Ta2Tc3Fe (P63/mmc)

The starting structure is that of ZrTc2 (P63/mmc), with the Tc on one of its sites replaced by Fe, and Zr replaced by Ta.

Method
VASP relaxed the atoms and the lattice in PBE, with PBE PAW potentials (Fe_pv, Tc_pv, Ta_pv), a 520 eV cutoff, Gaussian smearing of 0.1 eV and 5×3×3 k-points along the computed cell's own vectors. The spins are collinear and spin–orbit coupling is left out, so no moment has an orbital part. An atom's moment is the part within a sphere round it, so the atoms' moments needn't add up to the cell's. In a test, such moments on V to Ni lay typically 0.2 to 0.4 μB from measured ordered moments. In a test, a search of spin orders like the one below ended with antiparallel spins for three in four known antiferromagnets, and with parallel ones for seven in eight ferromagnets.

Computing times, on virtual CPUs of a shared Intel Xeon server
Method | k-points | Work | Runs | Total CPU time
PBE (VASP) | 5×3×3 | 1 cell of 24 atoms, relaxed | 9 | 4.7 h
A total includes any relaxation, mostly from another method's geometry, and further runs for band edges, spin states, other properties or references, whose cells and meshes can differ.

The PBE formation energy is against the pure elements, each relaxed by the same method, and has no fitted corrections. In a test on known compounds, such values lay typically 0.05 eV per atom from measured enthalpies, and over 0.18 in one case of ten. It doesn't show whether the crystal is stable against other compounds.

Structure
The crystal is hexagonal (P63/mmc). Its 24-atom cell in POSCAR format:
Ta2Tc3Fe
1.0
-5.072 0 0
0 0 -8.2367
0 -8.785 0
Fe Tc Ta
4 12 8
Direct
0 0 0
0 0.5 0
0.5 0 0.5
0.5 0.5 0.5
0.255 0.25 0.915
0.5 0.25 0.67
0.745 0.25 0.915
0.245 0.75 0.585
0 0.75 0.83
0.755 0.75 0.585
0.755 0.25 0.415
0 0.25 0.17
0.245 0.25 0.415
0.745 0.75 0.085
0.5 0.75 0.33
0.255 0.75 0.085
0 0.0643 0.6667
0.5 0.9357 0.8333
0.5 0.5643 0.8333
0 0.4357 0.6667
0.5 0.0643 0.1667
0 0.9357 0.3333
0 0.5643 0.3333
0.5 0.4357 0.1667

Spin moments in μB, in the same order of atoms:
PBE: 1.56 1.56 −1.56 −1.56 0.07 −0.04 0.07 −0.07 0.04 −0.07 −0.07 0.04 −0.07 0.07 −0.04 0.07 0.00 0.00 0.00 0.00 0.00 0.00 0.00 0.00

Results
Net spin moment of the 24-atom cell: PBE gives 0.00 μB
Formation energy: PBE gives −0.160 eV/atom
Volume: PBE gives 15.29 Å³ per atom

In PBE the state given has antiparallel spins that cancel, and no gap or one of under 0.1 eV. Its spins started with sizes of 3 μB on Fe. The cell was doubled to hold this order. The crystal was first relaxed from a start with parallel spins, and two other patterns of signs were then tried at that geometry. The lower lay 22 meV per atom of Fe below the first state, so it was relaxed in its turn and is the one given. The first had parallel spins, with a net moment of 6.34 μB for this cell. An order that wasn't tried may lie lower. The relaxation kept the symmetry of the atoms and their starting spins. Any distortions of under 0.02 Å were then averaged out.